Computed properties of Ga2AlAs3 (Cmc21)

The starting structure is that of GaAs (P6_3mc), with 1/3 of the Ga replaced by Al in one ordered arrangement.

Method
We optimised the atoms and lattice with plane-wave r2SCAN in VASP, keeping the symmetry. We then ran the hybrid HSE06@PBE (GPAW) on the result. For comparison we relaxed it with PBEsol (GPAW).

Computing times, on virtual CPUs of a shared AMD EPYC server
Method | k-points | One run
r2SCAN (VASP) | 7×4×3 | not given
r2SCAN (GPAW) | 7×4×3 | 3 min on 6 CPUs
PBEsol (GPAW) | 7×4×3 | 1.7 min on 2 CPUs
HSE06@PBE (GPAW) | 4×2×2 | 2.4 min on 2 CPUs
One run is the wall time to compute the 12-atom cell from scratch, at fixed geometry with those k-points, plus any analysis of its bands, orbitals and charges, which differs between methods.

The hardness isn't simulated, but is estimated as 0.151 times the shear modulus, by Teter's empirical rule. In tests on known covalent crystals, that was typically within 20% of the measured hardness, and at times 50% off. It leaves out the hardening of real samples by alloying, dopants and other defects.

Structure
Orthorhombic, Cmc21 (No. 36), with a = 3.999 Å, b = 20.761 Å, c = 6.589 Å
Al 4a (0, 0.2775, 0.000)
Ga 4a (0, 0.3891, 0.499), 4a (0, 0.0555, 1/2)
As 4a (0, 0.7223, 0.127), 4a (0, 0.3888, 0.126), 4a (0, 0.0555, 0.126)

Stability
At 0 K, PBEsol finds no imaginary vibration at the zone centre.

Properties
Property | Method and value
Band gap (eV) | r2SCAN gives 1.36, HSE06@PBE gives 1.65, PBEsol gives 0.84
Formation energy (eV/atom) | r2SCAN gives −0.505, PBEsol gives −0.340
Volume per atom (Å³) | r2SCAN gives 22.79, PBEsol gives 22.99
Bulk modulus (GPa) | PBEsol gives 71
Vickers hardness estimate (GPa) | PBEsol gives 6.0
Harmonic-mean electron mass (m_e) | r2SCAN gives 0.178, PBEsol gives 0.057

In r2SCAN the gap is direct; the valence edge is mainly As p; the conduction edge is mainly Ga s and As s.